Computed properties of PtSbTe3 (R-3m)

The starting structure is that of Pt2Te3 (C2/m), with half of the Pt replaced by Sb in one ordered arrangement.

VASP relaxed the cell in rev-vdW-DF2, with PBE PAW potentials (Sb, Te, Pt), a 450 eV cutoff, Gaussian smearing of 0.1 eV.

Computing times, on virtual CPUs of a shared server
Method | k-points | One run
rev-vdW-DF2 (VASP) | 10×10×2 | 2.6 min on 8 CPUs
One run is the wall time to compute the 10-atom cell from scratch, at fixed geometry with those k-points, plus any analysis of its bands, orbitals and charges, which differs between methods.

The density of states is a broadened average over interpolated bands, and can be 20% or more from the value at the Fermi level itself.

The crystal is trigonal (R-3m). Its primitive cell in POSCAR format:
PtSbTe3
1.0
3.524 -2.0346 0.0016
3.524 2.0346 0.0016
-2.358 0 19.1066
Sb Te Pt
2 6 2
Direct
0.3516 0.3516 0.0547
0.6484 0.6484 0.9453
0.2371 0.2371 0.7113
0.9474 0.9474 0.8423
0.8557 0.8557 0.5671
0.7629 0.7629 0.2887
0.0526 0.0526 0.1577
0.1443 0.1443 0.4329
0.5458 0.5458 0.6374
0.4542 0.4542 0.3626

Property | rev-vdW-DF2
Formation energy (eV/atom) | −0.191
Volume per atom (Å³) | 27.40
Density of states at E_F (states/eV per atom) | 0.50

It has no band gap in rev-vdW-DF2. Local-orbital vdW-DF2 in the program SIESTA disagrees on the volume per atom, giving 32.52 Å³.